Computed properties of Hf2ZrS4Se2 (Cm)

This crystal was derived from Hf3S4Se2 (C2/m; itself made from HfS2 by substitution) by replacing 33.3% of the Hf by Zr in an ordered pattern.

Structure relaxed by PBE+D3(BJ) in our DFT code. Also run on that structure: the hybrid HSE06@PBE (GPAW). Relaxed separately: the machine-learned potential PET-OMat-S+D3(BJ).

Computing times, on virtual CPUs of a shared Intel Xeon (Granite Rapids) server
Method | k-points | One run
PBE+D3(BJ) (our DFT code) | 7×7×3 | 3.8 min on 1 CPU
r2SCAN+D3(BJ) (our DFT code) | 7×7×3 | 4.8 min on 1 CPU
HSE06@PBE (GPAW) | 4×4×2 | not given
PET-OMat-S+D3(BJ) | n/a | under 1 s on 1 CPU
One run is the wall time to compute the 9-atom cell from scratch, at fixed geometry with those k-points, plus any analysis of its bands, orbitals and charges, which differs between methods.

The formation energy's elemental references include the S8 molecule.

The crystal is monoclinic (Cm). Its primitive cell in POSCAR format:
Hf2ZrS4Se2
1.0
0 -3.6547 0
-6.679 1.8273 -0.0892
2.2979 0 -8.3129
S Se Zr Hf
4 2 1 2
Direct
0.8081 0.6162 0.3612
0.859 0.718 0.9718
0.1393 0.2786 0.0245
0.1926 0.3852 0.6414
0.5367 0.0734 0.2972
0.4641 0.9282 0.7033
0.3312 0.6624 0.166
0.6686 0.3373 0.8343
0.0004 0.0008 0.5004

Band gap (eV): PBE+D3(BJ) gives 0.54, HSE06@PBE gives 1.42
Formation energy (eV/atom): PBE+D3(BJ) gives −1.566, PET-OMat-S+D3(BJ) gives −1.574
Volume per atom (Å³): PBE+D3(BJ) gives 22.63, PET-OMat-S+D3(BJ) gives 22.62
Bulk modulus (GPa): PBE+D3(BJ) gives 38, PET-OMat-S+D3(BJ) gives 38
Harmonic-mean hole mass (m_e): PBE+D3(BJ) gives 0.28

In PBE+D3(BJ) the gap is indirect; the valence edge is mainly Se p and S p; the conduction edge is mainly Hf d and Zr d.

At 0 K, PBE+D3(BJ) finds no imaginary vibration at the zone centre.